Relaxed structures: ScN

In ScN, every Sc atom was replaced by Al or Ga. Each began in the structure of ScN, and the atoms and the lattice relaxed within its symmetry.

GaN (Fm-3m), relaxed in AM05 (Quantum ESPRESSO):
{"group": "Fm-3m", "cell": {"a": 4.22}, "sites": [["Ga", "4a", 0, 0, 0], ["N", "4b", 0, 0, 0.5]]}

GaN (Fm-3m), held on the lattice of ScN, relaxed in r2SCAN (VASP):
{"group": "Fm-3m", "cell": {"a": 4.51}, "sites": [["Ga", "4a", 0, 0, 0], ["N", "4b", 0, 0, 0.5]]}

GaN (Fm-3m), held on the lattice of ScN, relaxed in SCAN (VASP):
{"group": "Fm-3m", "cell": {"a": 4.494}, "sites": [["Ga", "4a", 0, 0, 0], ["N", "4b", 0, 0, 0.5]]}
